PbHg2SeTe2 (Imm2)

This crystal was built from PbCd2SeTe2 (Imm2; itself made from CdTe by substitution) by replacing Cd by Hg.

r2SCAN: meta-GGA DFT (VASP), gave the structure
HSE06: hybrid DFT (PySCF), at the r2SCAN geometry
PBEsol: plane-wave DFT (VASP), relaxed for itself
PET-OMAD-S: machine-learned potential, relaxed for itself

Computing times, on virtual CPUs of a shared server
Method | k-points | One run
r2SCAN (VASP) | 6×6×6 | not given
r2SCAN (GPAW) | 6×6×6 | 8.6 min on 8 CPUs
PBEsol (VASP) | 6×6×6 | not given
GLLB-SC (GPAW) | 6×6×6 | 2.1 min on 8 CPUs
HSE06 (PySCF) | 3×3×3 | not given
PET-OMAD-S | n/a | under 1 s on 1 CPU
One run is the wall time to compute the 6-atom cell from scratch, at fixed geometry with those k-points, plus any analysis of its bands, orbitals and charges, which differs between methods.

A machine-learned potential finds that this structure, once disturbed, distorts and gains at least 27 meV per atom. The HSE06 k-mesh misses a band edge, which was reached by a step of 0.20 eV along the r2SCAN bands. Spin-orbit coupling is left out of the properties listed below, though the crystal holds Hg, Pb and Te.

Property | Method and value
Band gap (eV) | r2SCAN gives 0.59, HSE06 gives 0.70, PBEsol gives 0.31
Formation energy (eV/atom) | r2SCAN gives −0.226, PBEsol gives −0.139, PET-OMAD-S gives −0.150
Volume per atom (Å³) | r2SCAN gives 37.14, PBEsol gives 36.11, PET-OMAD-S gives 35.98
Harmonic-mean electron mass (m_e) | r2SCAN gives 0.217, PBEsol gives 0.192

In r2SCAN the gap is indirect; the valence edge is mainly Te p and Se p.

At 0 K, PET-OMAD-S finds a vibration that is very soft or unstable.

The crystal is orthorhombic (Imm2). Its primitive cell in extended XYZ format, in Å:
6
Lattice="0 -4.7572 0 -4.618 0 0 2.309 -2.3786 -10.1439" pbc="T T T"
Se 0 -2.379 -1.95
Hg -2.309 -2.379 -3.411
Hg 0 -4.757 -6.623
Te -2.309 -4.757 -4.968
Te 0 -2.379 -8.211
Pb 0 -4.757 -0.196